Na2Zn3GeAs4 (C222)

Na2Zn3GeAs4 was derived from Rb2Zn3GeAs4 (C222) by replacing Rb by Na.

We optimised the atoms and lattice with plane-wave PBEsol in GPAW, keeping the symmetry. For comparison we relaxed it with the machine-learned potential PET-OMat-S.

Computing times, on virtual CPUs of a shared server
Method | k-points | One run
PBEsol (GPAW) | 6×6×6 | 2.3 min on 4 CPUs
MS2 (VASP) | 6×6×6 | not given
PET-OMat-S | n/a | under 1 s on 1 CPU
One run is the wall time to compute the 10-atom cell from scratch, at fixed geometry with those k-points, plus any analysis of its bands, orbitals and charges, which differs between methods.

A machine-learned potential finds that this structure, once disturbed, distorts and gains at least 16 meV per atom. The density of states is a broadened average over interpolated bands, and can be 20% or more from the value at the Fermi level itself. The orbitals' densities at the program's own Fermi level add up to more than the PBEsol density of states. Two such values in three are over 10% too low, and some by half.

The crystal is orthorhombic (C222). Its primitive cell in POSCAR format:
Na2Zn3GeAs4
1.0
5.2318 5.0933 0
-7.3003 0.1392 0
0 0 5.6359
Zn Ge As Na
3 1 4 2
Direct
0.5 0.5 0.5
0.5 0.5 0
0 0 0.5
0 0 0
0.6392 0.8749 0.7551
0.1251 0.3608 0.2449
0.8749 0.6392 0.2449
0.3608 0.1251 0.7551
0.5 0 0.2352
0 0.5 0.7648

Method | Formation energy (eV/atom) | Volume per atom (Å³) | Density of states at E_F (states/eV per atom)
PBEsol | −0.186 | 21.37 | 0.15
PET-OMat-S | −0.218 | 22.35 | n/a

It has no band gap in PBEsol.

A sample of this composition has been made, with a cell that fits P-3m1 (Khatun et al., 2013).

At 0 K, PET-OMat-S finds almost no stiffness against one strain.